Relaxed structures: Pb3GeTeSe3

The amount of Cl in Pb3GeTeSe3 was varied, by putting it in place of one Se atom (6-fold site) in cells of 32 and 16 atoms. In each cell the atoms and the lattice relaxed.

Pb3GeTeSe3 (Cm), relaxed in r2SCAN+rVV10+SOC (our DFT code):
{"group": "Cm", "cell": {"a": 8.777, "b": 8.762, "c": 6.149, "beta": 90.15}, "sites": [["Ge", "2a", 0.4714, 0.5, 0.5138], ["Pb", "2a", 0.0014, 0.5, 0.4893], ["Pb", "4b", 0.2574, 0.2591, 0.9911], ["Se", "2a", 0.0155, 0.5, 0.0158], ["Se", "4b", 0.2805, 0.2783, 0.5133], ["Te", "2a", 0.0198, 0, 0.0561]]}

Cl substituting for Se (6-fold site) in Pb3GeTeSe3 (Cm), 8.33% Cl, relaxed in PBE (our DFT code):
32
Lattice="0.0929 10.2478 -3.5694 -8.8284 -5.2043 -3.5694 -8.8695 5.1208 3.7726" pbc="T T T"
Pb -6.531 6.345 -3.673
Pb -10.881 6.388 -3.661
Ge -9.001 2.621 -3.274
Ge -4.536 10.345 -3.284
Ge -13.388 10.302 -3.181
Se -8.814 -2.628 -1.879
Te -6.633 1.254 -1.867
Se -10.843 1.39 -1.917
Se -8.855 4.832 -1.917
Se -4.361 5.084 -1.879
Te -2.163 8.975 -1.876
Se -6.369 9.107 -1.92
Cl -13.191 5.04 -1.806
Te -11.019 8.927 -1.77
Se -15.221 9.059 -1.824
Pb -2.163 3.824 -0.103
Pb -4.374 7.571 -0.091
Pb -6.614 11.545 -0.056
Pb -8.841 -0.048 -0.007
Pb -6.609 3.818 -0.007
Pb -10.953 3.749 0.051
Pb -10.999 11.495 0.091
Pb -15.526 3.736 0.151
Pb -13.229 7.714 0.151
Ge -9.018 7.784 0.388
Se -4.473 2.304 1.65
Se -13.328 2.265 1.745
Se -10.856 6.546 1.745
Se -8.858 9.994 1.745
Se -8.842 2.53 1.799
Te -6.642 6.421 1.799
Pb -8.856 5.12 3.66

Cl substituting for Se (6-fold site) in Pb3GeTeSe3 (Cm), 8.33% Cl, relaxed in r2SCAN+rVV10+SOC (our DFT code):
32
Lattice="0.0651 10.0738 -3.525 -8.6916 -5.0933 -3.525 -8.7427 5.0476 3.6993" pbc="T T T"
Pb -10.754 6.298 -3.633
Pb -6.495 6.279 -3.575
Ge -8.867 2.591 -3.274
Ge -4.491 10.176 -3.276
Ge -13.208 10.154 -3.189
Se -8.676 -2.563 -1.868
Se -10.678 1.38 -1.92
Se -8.724 4.766 -1.92
Se -4.307 5.004 -1.868
Te -2.113 8.803 -1.852
Se -6.293 8.96 -1.914
Te -6.501 1.225 -1.836
Cl -13.001 4.978 -1.81
Te -10.842 8.775 -1.76
Se -15.014 8.937 -1.835
Pb -4.329 7.465 -0.108
Pb -8.715 -0.018 -0.027
Pb -6.531 3.765 -0.027
Pb -2.183 3.787 -0.05
Pb -6.581 11.383 -0.011
Pb -15.305 3.711 0.105
Pb -10.837 3.729 0.087
Pb -13.055 7.607 0.105
Pb -10.875 11.315 0.058
Ge -8.895 7.663 0.336
Se -4.404 2.271 1.611
Se -13.122 2.252 1.691
Se -10.7 6.446 1.691
Se -8.745 9.835 1.69
Se -8.711 2.502 1.753
Te -6.517 6.303 1.765
Pb -8.734 5.062 3.583

Cl substituting for Se (6-fold site) in Pb3GeTeSe3 (Cm), 8.33% Cl, relaxed in LDA (CP2K) (doubtful):
32
Lattice="0.04 9.8424 -3.4586 -8.5038 -4.9558 -3.4586 -8.5731 4.9497 3.622" pbc="T T T"
Pb -10.544 6.18 -3.563
Pb -6.378 6.149 -3.502
Ge -8.678 2.544 -3.236
Ge -12.945 9.939 -3.16
Ge -4.409 9.945 -3.24
Se -10.502 1.332 -1.871
Se -8.541 4.73 -1.871
Se -6.223 8.727 -1.867
Se -8.482 -2.481 -1.846
Te -6.388 1.222 -1.803
Cl -12.736 4.887 -1.8
Se -4.228 4.887 -1.846
Te -2.101 8.612 -1.827
Se -14.763 8.722 -1.793
Te -10.652 8.602 -1.735
Pb -4.256 7.297 -0.104
Pb -8.539 -0.01 -0.025
Pb -6.397 3.701 -0.025
Pb -2.146 3.705 -0.044
Pb -6.466 11.132 -0.003
Pb -14.967 3.681 0.084
Pb -10.636 3.674 0.08
Pb -12.808 7.422 0.084
Pb -10.669 11.082 0.051
Ge -8.712 7.497 0.299
Se -4.301 2.282 1.592
Se -12.84 2.279 1.666
Se -8.535 2.462 1.71
Te -6.408 6.18 1.723
Se -10.53 6.281 1.666
Se -8.567 9.681 1.666
Pb -8.564 4.955 3.51

Cl substituting for Se (6-fold site) in Pb3GeTeSe3 (Cm), 16.7% Cl, relaxed in PBE (our DFT code) (doubtful):
16
Lattice="4.368 -7.6984 -0.1008 -8.8511 -0.0664 0.1008 -4.3565 -2.6614 -7.2486" pbc="T T T"
Ge -4.607 -10.281 -7.066
Se -4.475 -8.075 -5.699
Cl -8.816 -7.851 -5.577
Te -6.661 -3.919 -5.61
Se -10.82 -3.8 -5.599
Pb -6.603 -9.129 -3.729
Pb -8.809 -5.203 -3.634
Pb -6.623 -1.416 -3.634
Ge -4.611 -5.102 -3.385
Te -2.298 -6.438 -2.036
Se -6.456 -6.32 -2.02
Se -4.479 -2.896 -2.02
Se -8.83 -2.667 -1.874
Pb -6.676 -3.91 -0.106
Pb -2.16 -3.876 -0.142
Pb -8.816 -0.14 -0.042

Cl substituting for Se (6-fold site) in Pb3GeTeSe3 (Cm), 16.7% Cl, relaxed in r2SCAN+rVV10+SOC (our DFT code):
16
Lattice="4.2616 -7.6358 -0.0294 -8.7436 -0.1272 0.0294 -4.3782 -2.6476 -7.051" pbc="T T T"
Ge -4.668 -10.243 -6.872
Se -4.541 -8.071 -5.514
Cl -8.8 -7.858 -5.458
Te -6.643 -3.928 -5.504
Se -10.747 -3.804 -5.485
Pb -6.653 -9.097 -3.563
Pb -8.751 -5.225 -3.581
Pb -6.574 -1.454 -3.581
Ge -4.606 -5.104 -3.325
Te -2.32 -6.424 -1.995
Se -6.421 -6.3 -1.966
Se -4.477 -2.934 -1.966
Se -8.752 -2.71 -1.884
Pb -6.657 -3.92 -0.07
Pb -2.165 -3.894 -0.143
Pb -8.695 -0.187 -0.114
